Relaxed structures: Ga3Al2Sb5

In Ga3Al2Sb5, a fraction x of the Sb atoms was replaced by Bi. Every composition used one cell of 10 atoms with 5 of these sites, and the atoms and the lattice relaxed.

Ga3Al2Sb5 (C2), relaxed in r2SCAN+D4 (our DFT code):
{"group": "C2", "cell": {"a": 13.7, "b": 6.127, "c": 9.687, "beta": 135.0}, "sites": [["Al", "4c", 0.0996, 0.1004, 0.2996], ["Ga", "2b", 0, 0.5995, 0.5], ["Ga", "4c", 0.2005, 0.5999, 0.0999], ["Sb", "2a", 0, 0.3531, 0], ["Sb", "4c", 0.1006, 0.8485, 0.8001], ["Sb", "4c", 0.1998, 0.3499, 0.601]]}

Ga3Al2Sb5 (C2), relaxed in CAM-B3LYP (VASP):
{"group": "C2", "cell": {"a": 13.738, "b": 6.139, "c": 9.715, "beta": 135.0}, "sites": [["Al", "4c", 0.0997, 0.1004, 0.2997], ["Ga", "2b", 0, 0.5995, 0.5], ["Ga", "4c", 0.2004, 0.5999, 0.0999], ["Sb", "2a", 0, 0.3523, 0], ["Sb", "4c", 0.1005, 0.8488, 0.8001], ["Sb", "4c", 0.1999, 0.35, 0.6008]]}

Ga3Al2Sb5 (C2), relaxed in LDA (CP2K):
{"group": "C2", "cell": {"a": 13.584, "b": 6.075, "c": 9.605, "beta": 134.99}, "sites": [["Al", "4c", 0.0996, 0.1004, 0.2996], ["Ga", "2b", 0, 0.5997, 0.5], ["Ga", "4c", 0.2005, 0.5999, 0.0999], ["Sb", "2a", 0, 0.3529, 0], ["Sb", "4c", 0.1005, 0.8486, 0.8002], ["Sb", "4c", 0.1998, 0.3499, 0.6009]]}

Ga3Al2Bi2Sb3 (C2), relaxed in PBEsol (our DFT code):
{"group": "C2", "cell": {"a": 13.885, "b": 6.213, "c": 9.818, "beta": 134.96}, "sites": [["Al", "4c", 0.0938, 0.1, 0.2919], ["Bi", "4c", 0.1997, 0.3497, 0.602], ["Ga", "2b", 0, 0.6126, 0.5], ["Ga", "4c", 0.1986, 0.5938, 0.0945], ["Sb", "2a", 0, 0.3536, 0], ["Sb", "4c", 0.1024, 0.8484, 0.8034]]}

Ga3Al2Bi2Sb3 (C2), relaxed in r2SCAN+D4 (our DFT code):
{"group": "C2", "cell": {"a": 13.869, "b": 6.206, "c": 9.807, "beta": 134.96}, "sites": [["Al", "4c", 0.094, 0.1001, 0.2922], ["Bi", "4c", 0.1999, 0.3497, 0.6019], ["Ga", "2b", 0, 0.612, 0.5], ["Ga", "4c", 0.1986, 0.594, 0.0946], ["Sb", "2a", 0, 0.3531, 0], ["Sb", "4c", 0.1023, 0.8486, 0.8032]]}

Ga3Al2Bi2Sb3 (C2), relaxed in HSE06 (our DFT code):
{"group": "C2", "cell": {"a": 13.923, "b": 6.229, "c": 9.845, "beta": 134.97}, "sites": [["Al", "4c", 0.0944, 0.1, 0.2927], ["Bi", "4c", 0.2, 0.3498, 0.6016], ["Ga", "2b", 0, 0.6116, 0.5], ["Ga", "4c", 0.1985, 0.5942, 0.0948], ["Sb", "2a", 0, 0.352, 0], ["Sb", "4c", 0.102, 0.8491, 0.803]]}

Ga3Al2Bi2Sb3 (C2), relaxed in LDA (CP2K):
{"group": "C2", "cell": {"a": 13.739, "b": 6.147, "c": 9.715, "beta": 134.97}, "sites": [["Al", "4c", 0.0946, 0.1001, 0.2929], ["Bi", "4c", 0.1998, 0.3497, 0.6019], ["Ga", "2b", 0, 0.6115, 0.5], ["Ga", "4c", 0.1987, 0.5942, 0.0948], ["Sb", "2a", 0, 0.3529, 0], ["Sb", "4c", 0.102, 0.8487, 0.803]]}

Ga3Al2Bi3Sb2 (C2), relaxed in PBEsol (our DFT code):
{"group": "C2", "cell": {"a": 13.973, "b": 6.254, "c": 9.885, "beta": 134.96}, "sites": [["Al", "4c", 0.2016, 0.0933, 0.1059], ["Bi", "2a", 0, 0.3537, 0], ["Bi", "4c", 0.0977, 0.8499, 0.7958], ["Ga", "2b", 0, 0.1126, 0.5], ["Ga", "4c", 0.106, 0.6002, 0.3084], ["Sb", "4c", 0.1995, 0.3483, 0.597]]}

Ga3Al2Bi3Sb2 (C2), relaxed in r2SCAN+D4 (our DFT code):
{"group": "C2", "cell": {"a": 13.96, "b": 6.247, "c": 9.875, "beta": 134.96}, "sites": [["Al", "4c", 0.2017, 0.0937, 0.1058], ["Bi", "2a", 0, 0.3531, 0], ["Bi", "4c", 0.0979, 0.85, 0.7963], ["Ga", "2b", 0, 0.1121, 0.5], ["Ga", "4c", 0.1059, 0.6002, 0.3081], ["Sb", "4c", 0.1995, 0.3485, 0.5973]]}

Ga3Al2Bi3Sb2 (C2), relaxed in HSE06 (our DFT code):
{"group": "C2", "cell": {"a": 14.012, "b": 6.27, "c": 9.911, "beta": 134.97}, "sites": [["Al", "4c", 0.2017, 0.094, 0.1055], ["Bi", "2a", 0, 0.3519, 0], ["Bi", "4c", 0.0983, 0.85, 0.7968], ["Ga", "2b", 0, 0.1116, 0.5], ["Ga", "4c", 0.1055, 0.6002, 0.3075], ["Sb", "4c", 0.1997, 0.3491, 0.5978]]}

Ga3Al2Bi3Sb2 (C2), relaxed in CAM-B3LYP (VASP):
{"group": "C2", "cell": {"a": 13.957, "b": 6.238, "c": 9.87, "beta": 134.99}, "sites": [["Al", "4c", 0.2015, 0.0949, 0.1049], ["Bi", "2a", 0, 0.3516, 0], ["Bi", "4c", 0.0985, 0.8499, 0.7972], ["Ga", "2b", 0, 0.1104, 0.5], ["Ga", "4c", 0.1052, 0.6002, 0.3069], ["Sb", "4c", 0.1996, 0.3491, 0.5979]]}

Ga3Al2Bi3Sb2 (C2), relaxed in LDA (CP2K):
{"group": "C2", "cell": {"a": 13.82, "b": 6.184, "c": 9.776, "beta": 134.97}, "sites": [["Al", "4c", 0.2015, 0.0942, 0.1052], ["Bi", "2a", 0, 0.3529, 0], ["Bi", "4c", 0.098, 0.8499, 0.7963], ["Ga", "2b", 0, 0.1115, 0.5], ["Ga", "4c", 0.1057, 0.6001, 0.3078], ["Sb", "4c", 0.1996, 0.3487, 0.5976]]}

Ga3Al2Bi4Sb (P1), relaxed in PBEsol (our DFT code):
10
Lattice="7.0381 -3.1477 0.0002 7.0386 3.1487 0.0009 -7.0378 0.0003 7.0398" pbc="T T T"
Bi 7.027 0.924 0.014
Al 11.983 -0.586 0.746
Bi 2.822 0.948 1.424
Ga 7.704 -0.671 2.136
Sb 5.633 -2.193 2.824
Ga 3.558 -0.668 3.504
Bi 1.394 -2.192 4.208
Ga -0.718 -0.585 4.883
Bi 4.24 0.943 5.61
Al 2.109 2.515 6.335

Ga3Al2Bi4Sb (P1), relaxed in r2SCAN+D4 (our DFT code):
10
Lattice="7.0313 -3.1448 0.0004 7.0316 3.1453 0.0008 -7.0308 0.0002 7.0316" pbc="T T T"
Bi 7.02 0.926 0.013
Al 11.97 -0.589 0.745
Bi 2.82 0.946 1.421
Ga 7.697 -0.67 2.132
Sb 5.627 -2.193 2.819
Ga 3.554 -0.666 3.501
Bi 1.394 -2.191 4.205
Ga -0.717 -0.586 4.878
Bi 4.235 0.942 5.607
Al 2.107 2.512 6.328

Ga3Al2Bi4Sb (P1), relaxed in HSE06 (our DFT code):
10
Lattice="7.057 -3.1561 0.0004 7.0572 3.1565 0.0006 -7.0565 0.0001 7.0569" pbc="T T T"
Bi 7.046 0.937 0.012
Al 12.012 -0.593 0.745
Bi 2.831 0.949 1.423
Ga 7.727 -0.67 2.136
Sb 5.647 -2.204 2.827
Ga 3.565 -0.667 3.514
Bi 1.401 -2.203 4.223
Ga -0.719 -0.591 4.899
Bi 4.248 0.945 5.632
Al 2.116 2.522 6.351

Ga3Al2Bi4Sb (P1), relaxed in LDA (CP2K):
10
Lattice="6.9548 -3.1107 0.0005 6.955 3.1111 0.0011 -6.9541 0.0004 6.9549" pbc="T T T"
Bi 6.946 0.917 0.014
Al 11.839 -0.585 0.733
Bi 2.789 0.935 1.404
Ga 7.617 -0.661 2.11
Sb 5.566 -2.17 2.788
Ga 3.513 -0.657 3.463
Bi 1.379 -2.167 4.161
Ga -0.709 -0.58 4.829
Bi 4.187 0.932 5.546
Al 2.084 2.486 6.258

Ga3Al2Bi5 (C2), relaxed in PBEsol (our DFT code):
{"group": "C2", "cell": {"a": 14.18, "b": 6.341, "c": 10.027, "beta": 135.0}, "sites": [["Al", "4c", 0.1998, 0.8996, 0.2996], ["Bi", "2a", 0, 0.6472, 0], ["Bi", "4c", 0.0991, 0.1501, 0.3992], ["Bi", "4c", 0.1997, 0.6514, 0.8001], ["Ga", "2b", 0, 0.9004, 0.5], ["Ga", "4c", 0.1005, 0.4002, 0.8999]]}

Ga3Al2Bi5 (C2), relaxed in r2SCAN+D4 (our DFT code):
{"group": "C2", "cell": {"a": 14.161, "b": 6.332, "c": 10.014, "beta": 134.99}, "sites": [["Al", "4c", 0.0998, 0.1005, 0.2996], ["Bi", "2a", 0, 0.3524, 0], ["Bi", "4c", 0.1003, 0.8488, 0.8001], ["Bi", "4c", 0.1999, 0.3499, 0.6007], ["Ga", "2b", 0, 0.5994, 0.5], ["Ga", "4c", 0.2005, 0.5999, 0.1001]]}

Ga3Al2Bi5 (C2), relaxed in HSE06 (our DFT code):
{"group": "C2", "cell": {"a": 14.211, "b": 6.355, "c": 10.049, "beta": 135.0}, "sites": [["Al", "4c", 0.0999, 0.1004, 0.2998], ["Bi", "2a", 0, 0.3513, 0], ["Bi", "4c", 0.1001, 0.8494, 0.8], ["Bi", "4c", 0.2, 0.3499, 0.6003], ["Ga", "2b", 0, 0.5995, 0.5], ["Ga", "4c", 0.2003, 0.5999, 0.1]]}

Ga3Al2Bi5 (C2), relaxed in LDA (CP2K):
{"group": "C2", "cell": {"a": 13.998, "b": 6.259, "c": 9.898, "beta": 134.99}, "sites": [["Al", "4c", 0.0997, 0.1005, 0.2996], ["Bi", "2a", 0, 0.3524, 0], ["Bi", "4c", 0.1003, 0.8488, 0.8001], ["Bi", "4c", 0.1999, 0.3499, 0.6006], ["Ga", "2b", 0, 0.5995, 0.5], ["Ga", "4c", 0.2006, 0.5998, 0.1001]]}
